Relaxed structures: PdTe2

In PdTe2, one Te atom in 16 was replaced by P, Cl or As. All runs used one cell of 24 atoms, in which the atoms and the lattice relaxed.

P substituting for Te in PdTe2 (Pa-3), 1 in 16, relaxed in rev-vdW-DF2 (VASP):
{"group": "R3", "cell": {"a": 9.302, "c": 22.969}, "sites": [["P", "3a", 0, 0, 0.6893], ["Pd", "3a", 0, 0, 0.4999], ["Pd", "3a", 0, 0, 0.999], ["Pd", "9b", 0.0028, 0.5006, 0.4999], ["Pd", "9b", 0.1794, 0.8193, 0.3349], ["Te", "3a", 0, 0, 0.1857], ["Te", "3a", 0, 0, 0.3188], ["Te", "3a", 0, 0, 0.8051], ["Te", "9b", 0.0078, 0.2545, 0.4371], ["Te", "9b", 0.0107, 0.2584, 0.9389], ["Te", "9b", 0.0884, 0.6742, 0.2287], ["Te", "9b", 0.0902, 0.6787, 0.7278]]}

Cl substituting for Te in PdTe2 (Pa-3), 1 in 16, relaxed in rev-vdW-DF2 (VASP):
{"group": "R3", "cell": {"a": 9.331, "c": 23.141}, "sites": [["Cl", "3a", 0, 0, 0.6768], ["Pd", "3a", 0, 0, 0.0003], ["Pd", "3a", 0, 0, 0.4988], ["Pd", "9b", 0.1673, 0.3348, 0.3329], ["Pd", "9b", 0.1673, 0.8311, 0.834], ["Te", "3a", 0, 0, 0.1868], ["Te", "3a", 0, 0, 0.3173], ["Te", "3a", 0, 0, 0.8212], ["Te", "9b", 0.0066, 0.2561, 0.4372], ["Te", "9b", 0.0087, 0.2547, 0.9388], ["Te", "9b", 0.0867, 0.6763, 0.7281], ["Te", "9b", 0.0877, 0.674, 0.2285]]}

As substituting for Te in PdTe2 (Pa-3), 1 in 16, relaxed in rev-vdW-DF2 (VASP):
{"group": "R3", "cell": {"a": 9.339, "c": 22.942}, "sites": [["As", "3a", 0, 0, 0.6873], ["Pd", "3a", 0, 0, 0.5003], ["Pd", "3a", 0, 0, 0.9991], ["Pd", "9b", 0.0013, 0.4997, 0.5003], ["Pd", "9b", 0.1718, 0.8257, 0.3339], ["Te", "3a", 0, 0, 0.1848], ["Te", "3a", 0, 0, 0.3177], ["Te", "3a", 0, 0, 0.8085], ["Te", "9b", 0.0084, 0.2547, 0.4377], ["Te", "9b", 0.0094, 0.2573, 0.9391], ["Te", "9b", 0.0872, 0.6734, 0.2286], ["Te", "9b", 0.0897, 0.6791, 0.7278]]}
